Relaxed structures: SnWO5

In SnWO5 at 6 GPa, every Sn atom was replaced by Ti or Hf. Each began in the structure of SnWO5, and the atoms and the lattice relaxed at 6 GPa within its symmetry.

SnWO5 (Pmn21), at 6 GPa, relaxed in PBEsol (VASP):
{"group": "Pmn2_1", "cell": {"a": 3.766, "b": 3.825, "c": 13.241}, "sites": [["O", "2a", 0, 0.0149, 0.669], ["O", "2a", 0, 0.4739, 0.1504], ["O", "2a", 0, 0.4951, 0.8674], ["O", "2a", 0, 0.9874, 0.0121], ["O", "2a", 0, 0.9965, 0.2979], ["Sn", "2a", 0, 0.9943, 0.8571], ["W", "2a", 0, 0.9401, 0.1461]]}

TiWO5 (Pmn21), at 6 GPa, relaxed in PBEsol (VASP):
{"group": "Pmn2_1", "cell": {"a": 3.763, "b": 3.801, "c": 12.392}, "sites": [["O", "2a", 0, 0.0095, 0.6735], ["O", "2a", 0, 0.4719, 0.1534], ["O", "2a", 0, 0.493, 0.8505], ["O", "2a", 0, 0.985, 0.0068], ["O", "2a", 0, 0.9973, 0.3103], ["Ti", "2a", 0, 0.9432, 0.8537], ["W", "2a", 0, 0.9396, 0.1517]]}

HfWO5 (Pmn21), at 6 GPa, relaxed in PBEsol (VASP):
{"group": "Pmn2_1", "cell": {"a": 3.797, "b": 3.855, "c": 13.077}, "sites": [["Hf", "2a", 0, 0.9946, 0.8516], ["O", "2a", 0, 0.0193, 0.6707], ["O", "2a", 0, 0.4709, 0.1502], ["O", "2a", 0, 0.4947, 0.8741], ["O", "2a", 0, 0.9843, 0.0106], ["O", "2a", 0, 0.996, 0.2974], ["W", "2a", 0, 0.9337, 0.1454]]}
